Crystal record: Na2ZrWCl6 (P-3m1)

Na2ZrWCl6 was modelled from Cs2TiWI6 (P-3m1; itself made from CsVBr3 by substitution) by replacing I by Cl, then replacing Ti by Zr, then replacing Cs by Na.

Method
PBE: plane-wave DFT (Quantum ESPRESSO), gave the structure
HSE06@PBE: hybrid DFT (GPAW), at the PBE geometry
MACE-MPA-0: machine-learned potential, relaxed for itself

Computing times, on virtual CPUs of a shared server
Method | k-points | One run
PBE (Quantum ESPRESSO) | 4×4×5 | 2.3 min on 2 CPUs
r2SCAN (VASP) | 4×4×5 | not given
HSE06@PBE (GPAW) | 2×2×3 | not given
MACE-MPA-0 | n/a | under 1 s on 1 CPU
One run is the wall time to compute the 10-atom cell from scratch, at fixed geometry with those k-points, plus any analysis of its bands, orbitals and charges, which differs between methods.

A machine-learned potential finds that this structure, once disturbed, distorts and gains at least 99 meV per atom. Spin-orbit coupling is left out of the properties listed below, though the crystal holds W.

Structure
The crystal is trigonal (P-3m1). Its primitive cell in fractional coordinates:
a, b, c = 7.555, 7.555, 5.264 Å; α, β, γ = 90°, 90°, 120°
Zr 0 0 0
Cl 0.1711 0.8289 0.2674
Cl 0.8289 0.6578 0.7326
Cl 0.1711 0.3422 0.2674
Cl 0.8289 0.1711 0.7326
Cl 0.3422 0.1711 0.7326
Cl 0.6578 0.8289 0.2674
Na 0.6667 0.3333 0.3738
Na 0.3333 0.6667 0.6262
W 0 0 0.5

Na has 3 Cl at 2.84 Å.

Stability
At 0 K, MACE-MPA-0 finds it unstable against strain.

Properties
Property | Method and value
Band gap (eV) | PBE gives 0.37, HSE06@PBE gives 0.80
Formation energy (eV/atom) | PBE gives −1.154, MACE-MPA-0 gives −1.170
Volume per atom (Å³) | PBE gives 26.02, MACE-MPA-0 gives 25.24
Harmonic-mean electron mass (m_e) | PBE gives 0.100
Harmonic-mean hole mass (m_e) | PBE gives 0.25

In PBE the gap is indirect; the valence edge is mainly W d; the conduction edge is mainly Zr d.